Relaxed structures: CrHfCN

In CrHfCN, one Cr atom in 8 was replaced by V, Mn or Fe. All runs used one cell of 32 atoms, in which the atoms and the lattice relaxed.

CrHfCN (Cm), spin-polarized, relaxed in r2SCAN:
{"group": "Cm", "cell": {"a": 5.435, "b": 3.163, "c": 5.283, "beta": 110.34}, "sites": [["C", "2a", 0.2439, 0, 0.734], ["Cr", "2a", 0.0034, 0.5, 0.5093], ["Hf", "2a", 0.0008, 0, 0.9991], ["N", "2a", 0.2519, 0.5, 0.2577]]}

V substituting for Cr in CrHfCN (Cm), 1 in 8, spin-polarized, relaxed in r2SCAN:
32
Lattice="-6.2996 0 0 3.1498 3.6128 4.9569 0 7.2714 -4.9905" pbc="T T T"
N -3.146 5.453 -3.699
N -0.004 5.453 -3.699
N -4.725 8.172 -3.707
N -1.575 8.179 -3.706
Cr -3.157 3.632 -2.454
Cr 0.007 3.632 -2.454
Cr -4.725 6.351 -2.461
Cr -1.575 6.361 -2.461
Cr -3.143 9.082 -2.46
Cr -0.007 9.082 -2.46
C -4.725 4.531 -1.336
C -1.575 4.534 -1.341
C -3.153 7.257 -1.346
C 0.003 7.257 -1.346
Hf -6.294 0.002 0.004
Hf -3.155 0.002 0.004
Hf -4.725 2.738 0.008
Hf -1.575 2.718 -0.039
Hf -3.146 5.455 -0.035
Hf -0.004 5.455 -0.035
Hf -1.575 8.169 -0.031
Hf 1.575 8.169 -0.033
N -1.575 6.356 1.248
N -3.146 3.625 1.274
N -0.004 3.625 1.274
N 1.575 6.338 1.259
V -1.575 4.513 2.514
Cr 1.575 4.514 2.504
C 1.575 2.709 3.642
C -3.137 5.43 3.634
C -0.013 5.43 3.634
C -1.575 2.695 3.652

V substituting for Cr in CrHfCN (Cm), 1 in 8, spin-polarized, relaxed in PBEsol:
32
Lattice="-6.243 0 0 3.1215 3.5407 4.8802 0 7.1309 -4.9167" pbc="T T T"
Hf -3.123 7.133 -4.902
Hf 0.001 7.133 -4.902
N -3.118 5.344 -3.617
N -0.003 5.344 -3.617
N -4.682 8.014 -3.615
N -1.561 8.03 -3.624
Cr -3.132 3.562 -2.408
Cr 0.011 3.562 -2.408
Cr -4.682 6.224 -2.417
Cr -1.561 6.252 -2.418
Cr -3.108 8.924 -2.42
Cr -0.013 8.924 -2.42
C -4.682 4.437 -1.359
C -1.561 4.449 -1.371
C -3.125 7.116 -1.372
C 0.004 7.116 -1.372
Hf -4.682 2.673 0.012
Hf -1.561 2.662 -0.042
Hf -3.12 5.338 -0.032
Hf -0.001 5.338 -0.032
Hf -1.561 8.005 -0.029
Hf 1.561 8.005 -0.03
N -3.116 3.557 1.28
N -0.005 3.557 1.28
N -1.561 6.221 1.261
N 1.561 6.213 1.264
V -1.561 4.419 2.466
Cr 1.561 4.423 2.477
C 1.561 2.655 3.548
C -3.112 5.322 3.541
C -0.009 5.322 3.541
C -1.561 2.649 3.558

Mn substituting for Cr in CrHfCN (Cm), 1 in 8, spin-polarized, relaxed in r2SCAN:
32
Lattice="-6.3084 0 0 3.1542 3.6113 4.9446 0 7.2814 -4.9877" pbc="T T T"
Hf -3.152 7.277 -4.978
Hf -0.002 7.277 -4.978
N -3.154 5.46 -3.699
N 0 5.46 -3.699
N -4.731 8.189 -3.707
N -1.577 8.188 -3.714
Cr -3.156 3.653 -2.458
Cr 0.001 3.653 -2.458
Cr -4.731 6.362 -2.458
Cr -1.577 6.355 -2.464
Cr -3.156 9.09 -2.471
Cr 0.002 9.09 -2.471
C -4.731 4.542 -1.331
C -1.577 4.536 -1.332
C -3.154 7.26 -1.348
C 0 7.26 -1.348
Hf -4.731 2.728 -0.023
Hf -1.577 2.731 -0.021
Hf -3.154 5.455 -0.029
Hf 0 5.455 -0.029
Hf -1.577 8.167 -0.046
Hf 1.577 8.173 -0.045
N -1.577 6.382 1.235
N -3.146 3.625 1.267
N -0.008 3.625 1.267
N 1.577 6.351 1.256
Mn -1.577 4.505 2.522
Cr 1.577 4.53 2.509
C -1.577 2.694 3.641
C 1.577 2.707 3.636
C -3.14 5.421 3.61
C -0.014 5.421 3.61

Mn substituting for Cr in CrHfCN (Cm), 1 in 8, spin-polarized, relaxed in PBEsol:
32
Lattice="-6.2546 0 0 3.1273 3.5459 4.8611 0 7.1373 -4.8945" pbc="T T T"
Hf -3.12 7.134 -4.884
Hf -0.007 7.134 -4.884
N -3.13 5.348 -3.606
N 0.003 5.348 -3.606
N -4.691 8.029 -3.612
N -1.564 8.02 -3.615
Cr -3.122 3.62 -2.401
Cr -0.005 3.62 -2.401
Cr -1.564 6.191 -2.402
Cr -4.691 6.251 -2.395
Cr -3.141 8.912 -2.429
Cr 0.013 8.912 -2.429
C -3.12 7.114 -1.359
C -0.008 7.114 -1.359
C -4.691 4.469 -1.338
C -1.564 4.454 -1.325
Hf -4.691 2.67 -0.031
Hf -1.564 2.671 -0.019
Hf -3.128 5.344 0.005
Hf 0.001 5.344 0.005
Hf -1.564 8.011 -0.044
Hf 1.564 8.009 -0.04
N -3.12 3.544 1.273
N -0.007 3.544 1.273
N -1.564 6.238 1.277
N 1.564 6.239 1.273
Mn -1.564 4.431 2.509
Cr 1.564 4.428 2.476
C -1.564 2.679 3.51
C 1.564 2.655 3.536
C -3.112 5.318 3.497
C -0.015 5.318 3.497

Fe substituting for Cr in CrHfCN (Cm), 1 in 8, spin-polarized, relaxed in r2SCAN:
32
Lattice="-6.3039 0 0 3.152 3.6169 4.9191 0 7.2724 -4.9474" pbc="T T T"
N -3.149 5.464 -3.676
N -0.003 5.464 -3.676
N -4.728 8.161 -3.704
N -1.576 8.159 -3.697
Cr -3.157 9.046 -2.454
Cr 0.005 9.046 -2.454
Cr -3.149 3.666 -2.417
Cr -0.003 3.666 -2.417
Cr -4.728 6.356 -2.43
Cr -1.576 6.353 -2.439
C -4.728 4.549 -1.306
C -1.576 4.538 -1.301
C -3.152 7.249 -1.326
C 0 7.249 -1.326
Hf -4.728 2.739 -0.01
Hf -1.576 2.727 0.003
Hf -3.139 5.46 0.021
Hf -0.013 5.46 0.021
Hf -1.576 8.185 -0.035
Hf 1.576 8.176 -0.028
N -3.145 3.606 1.273
N -0.007 3.606 1.273
N -1.576 6.387 1.258
N 1.576 6.355 1.271
Cr 1.576 4.523 2.48
Fe -1.576 4.508 2.611
C -1.576 2.706 3.557
C 1.576 2.698 3.59
C -3.114 5.439 3.558
C -0.038 5.439 3.558
Hf -3.144 3.622 4.883
Hf -0.008 3.622 4.883

Fe substituting for Cr in CrHfCN (Cm), 1 in 8, spin-polarized, relaxed in PBEsol (doubtful):
32
Lattice="-6.2601 0 0 3.13 3.5479 4.8435 0 7.1323 -4.8704" pbc="T T T"
N -3.129 5.355 -3.589
N -0.001 5.355 -3.589
N -4.695 7.998 -3.62
N -1.565 7.992 -3.609
Cr -3.121 3.642 -2.374
Cr -0.009 3.642 -2.374
Cr -4.695 6.233 -2.382
Cr -1.565 6.225 -2.39
Cr -3.141 8.876 -2.42
Cr 0.011 8.876 -2.42
C -4.695 4.471 -1.315
C -1.565 4.46 -1.307
C -3.13 7.1 -1.343
C 0 7.1 -1.343
Hf -4.695 2.657 -0.043
Hf -1.565 2.661 0.006
Hf -1.565 8.025 -0.042
Hf 1.565 8.008 -0.028
Hf -3.119 5.339 0.053
Hf -0.011 5.339 0.053
N -3.131 3.531 1.276
N 0.001 3.531 1.276
N 1.565 6.247 1.287
N -1.565 6.275 1.276
Cr 1.565 4.433 2.453
Fe -1.565 4.447 2.594
C -1.565 2.664 3.448
C 1.565 2.638 3.492
C -3.117 5.333 3.466
C -0.013 5.333 3.466
Hf -3.123 3.548 4.807
Hf -0.007 3.548 4.807
